Relaxed structures: LaIn3

Films of LaIn3 with (111) faces were cut to different thicknesses. Each has the bulk's composition, and bare surfaces. The in-plane lattice was held at the bulk's, and all atoms relaxed.

The (111) surface of LaIn3 (Pm-3m), 5.5 Å film, relaxed in PBE (Quantum ESPRESSO):
8
Lattice="6.7847 0 0 -3.3923 5.8757 0 0 0 15.7687" pbc="T T F"
In 0 1.766 6.445
In -1.863 4.993 6.445
In 1.863 4.993 6.445
La 3.392 1.959 6.9
La 0 3.917 8.869
In 1.529 0.883 9.323
In 5.256 0.883 9.323
In 3.392 4.11 9.323

The (111) surface of LaIn3 (Pm-3m), 8.3 Å film, relaxed in PBE (Quantum ESPRESSO):
12
Lattice="6.7847 0 0 -3.3923 5.8757 0 0 0 18.5375" pbc="T T F"
In 0 1.858 6.49
La 3.392 1.959 6.532
In -1.783 4.947 6.49
In 1.783 4.947 6.49
In 1.696 0.979 9.269
In 5.089 0.979 9.269
La 0 3.917 9.269
In 3.392 3.917 9.269
La 0 0 12.006
In 3.392 0.101 12.047
In 1.783 2.888 12.047
In 5.001 2.888 12.047

The (111) surface of LaIn3 (Pm-3m), 11.1 Å film, relaxed in PBE (Quantum ESPRESSO):
16
Lattice="6.7847 0 0 -3.3923 5.8757 0 0 0 21.3062" pbc="T T F"
In 0 1.881 6.46
La 3.392 1.959 6.484
In -1.763 4.935 6.46
In 1.763 4.935 6.46
In 1.688 0.974 9.218
In 5.097 0.974 9.218
In 3.392 3.927 9.218
La 0 3.917 9.329
La 0 0 11.977
In -1.688 2.943 12.089
In 1.688 2.943 12.089
In 0 5.866 12.089
In 0 2.036 14.846
La 3.392 1.959 14.822
In -1.629 4.858 14.846
In 1.629 4.858 14.846
